Crystal record: Mg2YIr2 (I4/mmm)

Mg2YIr2 was built from Mg2YNi2 (I4/mmm) by replacing Ni by Pd, then replacing Pd by Fe, then replacing Fe by Ir.

How was it computed?
Structure relaxed by r2SCAN in our DFT code. Also run on that structure: r2SCAN+SOC (VASP). Relaxed separately: the hybrid HSE06 (our DFT code) and PBEsol (our DFT code).

Computing times, on virtual CPUs of a shared AMD EPYC server
Method | k-points | One run
r2SCAN (our DFT code) | 10×10×10 | 35 s on 1 CPU
PBEsol (our DFT code) | 10×10×10 | 30 s on 1 CPU
r2SCAN+SOC (VASP) | 10×10×10 | not given
MS0 (VASP) | 10×10×10 | not given
HSE06 (our DFT code) | 8×8×8 | 64 s on 6 CPUs
One run is the wall time to compute the 5-atom cell from scratch, at fixed geometry with those k-points, plus any analysis of its bands, orbitals and charges, which differs between methods.

HSE06 tends to make a metal's bands too wide and its moments too large, so a GGA is often nearer to measurement. The density of states is a broadened average over interpolated bands, and can be 20% or more from the value at the Fermi level itself.

Where are the atoms?
The crystal is tetragonal (I4/mmm). Its primitive cell in extended XYZ format, in Å:
5
Lattice="-4.0594 0 0 0 4.0594 0 2.0297 -2.0297 -5.9041" pbc="T T T"
Mg -2.03 0 -2.952
Mg 0 2.03 -2.952
Ir -2.03 2.03 -1.233
Ir 0 0 -4.672
Y 0 0 0

What does the calculation predict?
Property | r2SCAN | HSE06 | PBEsol | r2SCAN+SOC
Formation energy (eV/atom) | −0.473 | −0.470 | −0.344 | n/a
Volume per atom (Å³) | 19.46 | 19.39 | 19.17 | n/a
Bulk modulus (GPa) | n/a | 104 | 105 | n/a
Density of states at E_F (states/eV per atom) | 0.35 | 0.28 | 0.36 | 0.42
Shear modulus (GPa) | n/a | n/a | 18 | n/a
Highest phonon at Γ (cm⁻¹) | 352 | 350 | 354 | n/a

It has no band gap in r2SCAN. It has none in HSE06 either.

What is known of its stability?
At 0 K, r2SCAN finds no imaginary vibration at the zone centre.